Relaxed structures: Ta2NbC3

Shear strain was applied to Ta2NbC3 between [100] and [001]. The strain is the decrease of the right angle between them, in hundredths of a radian. Indices refer to the conventional cell of the ordered crystal (I4/mmm). On the cubic axes of the simpler crystal in which Nb and Ta aren't told apart, [001] is of the type <100> and [100] is of the type <110>. Only the atoms relaxed in the strained cells.

Ta2NbC3 (I4/mmm), +1.5% shear strain between [100] and [001], relaxed in PBE (VASP):
{"group": "C2/m", "cell": {"a": 13.794, "b": 3.165, "c": 3.165, "beta": 102.4}, "sites": [["C", "2a", 0, 0, 0], ["C", "4i", 0.1684, 0.5, 0.6685], ["Nb", "2d", 0, 0.5, 0.5], ["Ta", "4i", 0.1638, 0, 0.164]]}

Ta2NbC3 (I4/mmm), +3% shear strain between [100] and [001], relaxed in PBE (VASP):
{"group": "C2/m", "cell": {"a": 13.749, "b": 3.165, "c": 3.165, "beta": 101.58}, "sites": [["C", "2a", 0, 0, 0], ["C", "4i", 0.1684, 0.5, 0.6687], ["Nb", "2d", 0, 0.5, 0.5], ["Ta", "4i", 0.1638, 0, 0.1641]]}

Ta2NbC3 (I4/mmm), +4.5% shear strain between [100] and [001], relaxed in PBE (VASP):
{"group": "C2/m", "cell": {"a": 13.704, "b": 3.165, "c": 3.165, "beta": 100.76}, "sites": [["C", "2a", 0, 0, 0], ["C", "4i", 0.1684, 0.5, 0.6687], ["Nb", "2d", 0, 0.5, 0.5], ["Ta", "4i", 0.1638, 0, 0.1643]]}
